Monoclinic Pd2CoSn4 from first principles

Pd2CoSn4 was derived from Pd2NiSn4 (P-1) by replacing Ni by Co.

Structure relaxed by r2SCAN in the program VASP. Relaxed separately: PBEsol (VASP), the machine-learned potential MACE-MPA-0 and optPBE-vdW (VASP).

Computing times, on virtual CPUs of a shared Intel Xeon server
Method | k-points | One run
r2SCAN (VASP) | 10×6×10 | 3.4 min on 12 CPUs
PBEsol (VASP) | 10×6×10 | 2.6 min on 4 CPUs
optPBE-vdW (VASP) | 10×6×10 | 3 min on 6 CPUs
MACE-MPA-0 | n/a | under 1 s on 1 CPU
One run is the wall time to compute the 7-atom cell from scratch, at fixed geometry with those k-points, plus any analysis of its bands, orbitals and charges, which differs between methods.

The properties listed below are for a state with no moment on Co. optPBE-vdW is a nonlocal van der Waals functional whose exchange was fitted to molecular dimers. The density of states is a broadened average over interpolated bands, and can be 20% or more from the value at the Fermi level itself.

The crystal is monoclinic (C2/m). Its primitive cell in extended XYZ format, in Å:
7
Lattice="3.679 0.0208 -0.0031 -0.0369 6.5318 -0.0296 -1.8174 -3.0467 5.8478" pbc="T T T"
Co 0 0 0
Pd 0.001 0.336 2.925
Pd 1.824 3.17 2.89
Sn -0.012 2.316 1.098
Sn 1.837 1.19 4.717
Sn 0.015 -1.972 4.392
Sn 1.81 5.478 1.423

At 0 K, MACE-MPA-0 finds it unstable, with imaginary vibration in a supercell of 56 atoms (down to 49i cm⁻¹).

Formation energy (eV/atom): r2SCAN gives −0.203, PBEsol gives −0.325, MACE-MPA-0 gives −0.285, optPBE-vdW gives −0.245
Volume per atom (Å³): r2SCAN gives 20.02, PBEsol gives 19.37, MACE-MPA-0 gives 20.45, optPBE-vdW gives 20.85
Bulk modulus (GPa): MACE-MPA-0 gives 71
Density of states at E_F (states/eV per atom): r2SCAN gives 0.44, PBEsol gives 0.45, optPBE-vdW gives 0.51

It has no band gap in r2SCAN, and the states at the Fermi level are mainly Co d and Sn p. N12 in the program VASP has no result, as it relaxes the parent to another structure.